Relaxed structures: Pb7SnS8

In Pb7SnS8, every S atom was replaced by Se or Te. Each began in the structure of Pb7SnS8, and the atoms and the lattice relaxed within its symmetry.

Pb7SnS8 (Fm-3m), relaxed in BEEF-vdW (VASP):
{"group": "Fm-3m", "cell": {"a": 12.078}, "sites": [["Pb", "4a", 0, 0, 0], ["Pb", "24d", 0, 0.25, 0.25], ["S", "8c", 0.25, 0.25, 0.25], ["S", "24e", 0, 0, 0.2523], ["Sn", "4b", 0, 0, 0.5]]}

Pb7SnS8 (Fm-3m), relaxed in r2SCAN+rVV10+SOC (our DFT code):
{"group": "Fm-3m", "cell": {"a": 11.818}, "sites": [["Pb", "4a", 0, 0, 0], ["Pb", "24d", 0, 0.25, 0.25], ["S", "8c", 0.25, 0.25, 0.25], ["S", "24e", 0, 0, 0.2535], ["Sn", "4b", 0, 0, 0.5]]}

Pb7SnS8 (Fm-3m), relaxed in r2SCAN0 (our DFT code):
{"group": "Fm-3m", "cell": {"a": 11.882}, "sites": [["Pb", "4a", 0, 0, 0], ["Pb", "24d", 0, 0.25, 0.25], ["S", "8c", 0.25, 0.25, 0.25], ["S", "24e", 0, 0, 0.2525], ["Sn", "4b", 0, 0, 0.5]]}

Pb7SnS8 (Fm-3m), relaxed in LDA (CP2K):
{"group": "Fm-3m", "cell": {"a": 11.583}, "sites": [["Pb", "4a", 0, 0, 0], ["Pb", "24d", 0, 0.25, 0.25], ["S", "8c", 0.25, 0.25, 0.25], ["S", "24e", 0, 0, 0.2525], ["Sn", "4b", 0, 0, 0.5]]}

Pb7SnSe8 (Fm-3m), relaxed in BEEF-vdW (VASP):
{"group": "Fm-3m", "cell": {"a": 12.52}, "sites": [["Pb", "4a", 0, 0, 0], ["Pb", "24d", 0, 0.25, 0.25], ["Se", "8c", 0.25, 0.25, 0.25], ["Se", "24e", 0, 0, 0.2523], ["Sn", "4b", 0, 0, 0.5]]}

Pb7SnSe8 (Fm-3m), relaxed in r2SCAN+rVV10+SOC (our DFT code):
{"group": "Fm-3m", "cell": {"a": 12.213}, "sites": [["Pb", "4a", 0, 0, 0], ["Pb", "24d", 0, 0.25, 0.25], ["Se", "8c", 0.25, 0.25, 0.25], ["Se", "24e", 0, 0, 0.2532], ["Sn", "4b", 0, 0, 0.5]]}

Pb7SnSe8 (Fm-3m), relaxed in r2SCAN0 (our DFT code):
{"group": "Fm-3m", "cell": {"a": 12.281}, "sites": [["Pb", "4a", 0, 0, 0], ["Pb", "24d", 0, 0.25, 0.25], ["Se", "8c", 0.25, 0.25, 0.25], ["Se", "24e", 0, 0, 0.2525], ["Sn", "4b", 0, 0, 0.5]]}

Pb7SnSe8 (Fm-3m), relaxed in LDA (CP2K):
{"group": "Fm-3m", "cell": {"a": 11.978}, "sites": [["Pb", "4a", 0, 0, 0], ["Pb", "24d", 0, 0.25, 0.25], ["Se", "8c", 0.25, 0.25, 0.25], ["Se", "24e", 0, 0, 0.2522], ["Sn", "4b", 0, 0, 0.5]]}

Pb7SnTe8 (Fm-3m), relaxed in BEEF-vdW (VASP):
{"group": "Fm-3m", "cell": {"a": 13.239}, "sites": [["Pb", "4a", 0, 0, 0], ["Pb", "24d", 0, 0.25, 0.25], ["Sn", "4b", 0, 0, 0.5], ["Te", "8c", 0.25, 0.25, 0.25], ["Te", "24e", 0, 0, 0.2524]]}

Pb7SnTe8 (Fm-3m), relaxed in r2SCAN+rVV10+SOC (our DFT code):
{"group": "Fm-3m", "cell": {"a": 12.921}, "sites": [["Pb", "4a", 0, 0, 0], ["Pb", "24d", 0, 0.25, 0.25], ["Sn", "4b", 0, 0, 0.5], ["Te", "8c", 0.25, 0.25, 0.25], ["Te", "24e", 0, 0, 0.253]]}

Pb7SnTe8 (Fm-3m), relaxed in r2SCAN0 (our DFT code):
{"group": "Fm-3m", "cell": {"a": 12.979}, "sites": [["Pb", "4a", 0, 0, 0], ["Pb", "24d", 0, 0.25, 0.25], ["Sn", "4b", 0, 0, 0.5], ["Te", "8c", 0.25, 0.25, 0.25], ["Te", "24e", 0, 0, 0.2526]]}

Pb7SnTe8 (Fm-3m), relaxed in LDA (CP2K):
{"group": "Fm-3m", "cell": {"a": 12.686}, "sites": [["Pb", "4a", 0, 0, 0], ["Pb", "24d", 0, 0.25, 0.25], ["Sn", "4b", 0, 0, 0.5], ["Te", "8c", 0.25, 0.25, 0.25], ["Te", "24e", 0, 0, 0.252]]}

Pb7SnSe8 (Fm-3m), held on the lattice of Pb7SnS8, relaxed in BEEF-vdW (VASP):
{"group": "Fm-3m", "cell": {"a": 12.077}, "sites": [["Pb", "4a", 0, 0, 0], ["Pb", "24d", 0, 0.25, 0.25], ["Se", "8c", 0.25, 0.25, 0.25], ["Se", "24e", 0, 0, 0.2528], ["Sn", "4b", 0, 0, 0.5]]}

Pb7SnSe8 (Fm-3m), held on the lattice of Pb7SnS8, relaxed in r2SCAN+rVV10+SOC (our DFT code):
{"group": "Fm-3m", "cell": {"a": 11.818}, "sites": [["Pb", "4a", 0, 0, 0], ["Pb", "24d", 0, 0.25, 0.25], ["Se", "8c", 0.25, 0.25, 0.25], ["Se", "24e", 0, 0, 0.2536], ["Sn", "4b", 0, 0, 0.5]]}

Pb7SnSe8 (Fm-3m), held on the lattice of Pb7SnS8, relaxed in r2SCAN0 (our DFT code):
{"group": "Fm-3m", "cell": {"a": 11.881}, "sites": [["Pb", "4a", 0, 0, 0], ["Pb", "24d", 0, 0.25, 0.25], ["Se", "8c", 0.25, 0.25, 0.25], ["Se", "24e", 0, 0, 0.2524], ["Sn", "4b", 0, 0, 0.5]]}

Pb7SnSe8 (Fm-3m), held on the lattice of Pb7SnS8, relaxed in LDA (CP2K):
{"group": "Fm-3m", "cell": {"a": 11.583}, "sites": [["Pb", "4a", 0, 0, 0], ["Pb", "24d", 0, 0.25, 0.25], ["Se", "8c", 0.25, 0.25, 0.25], ["Se", "24e", 0, 0, 0.2525], ["Sn", "4b", 0, 0, 0.5]]}
